Orthorhombic ThAlPt2 from first principles

ThAlPt2 was derived from ThPt3 (P63/mmc) by replacing 33.3% of the Pt by Al in an ordered pattern.

Method
The DFT code relaxed the cell in r2SCAN, with the DFT code's soft PAW datasets, plane waves to 500 eV, Gaussian smearing of 0.1 eV. A copy was also relaxed with PBEsol and the machine-learned potential MACE-MPA-0.

Computing times, on virtual CPUs of a shared Intel Xeon (Granite Rapids) server
Method | k-points | One run
r2SCAN | 7×7×7 | 4.2 min on 1 CPU
PBEsol | 7×7×7 | 87 s on 1 CPU
MACE-MPA-0 | n/a | under 1 s on 1 CPU
One run is the wall time to compute the 8-atom cell from scratch, at fixed geometry with those k-points, plus any analysis of its bands, orbitals and charges, which differs between methods.

The cell's proportions changed by 29% as it relaxed. A machine-learned potential finds that this structure, once disturbed, distorts and gains at least 84 meV per atom. The density of states is a broadened average over interpolated bands, and can be 20% or more from the value at the Fermi level itself.

Structure
data_ThAlPt2
_symmetry_space_group_name_H-M 'Cmcm'
_symmetry_Int_Tables_number 63
_cell_length_a 6.685
_cell_length_b 11.311
_cell_length_c 4.304
_cell_angle_alpha 90
_cell_angle_beta 90
_cell_angle_gamma 90
loop_
_atom_site_label
_atom_site_fract_x
_atom_site_fract_y
_atom_site_fract_z
Pt1 0.2168 0.0862 0.25
Al1 0 0.1048 0.75
Th1 0 0.3419 0.25

Properties
Formation energy (eV/atom): r2SCAN gives −1.122, PBEsol gives −1.013, MACE-MPA-0 gives −1.062
Volume per atom (Å³): r2SCAN gives 20.34, PBEsol gives 19.74, MACE-MPA-0 gives 20.33
Density of states within 0.4 eV of E_F (states/eV per atom): r2SCAN gives 0.57, PBEsol gives 0.60

It has no band gap in r2SCAN.

Stability
At 0 K, r2SCAN finds no imaginary vibration at the zone centre, though PBEsol finds almost no stiffness against one strain.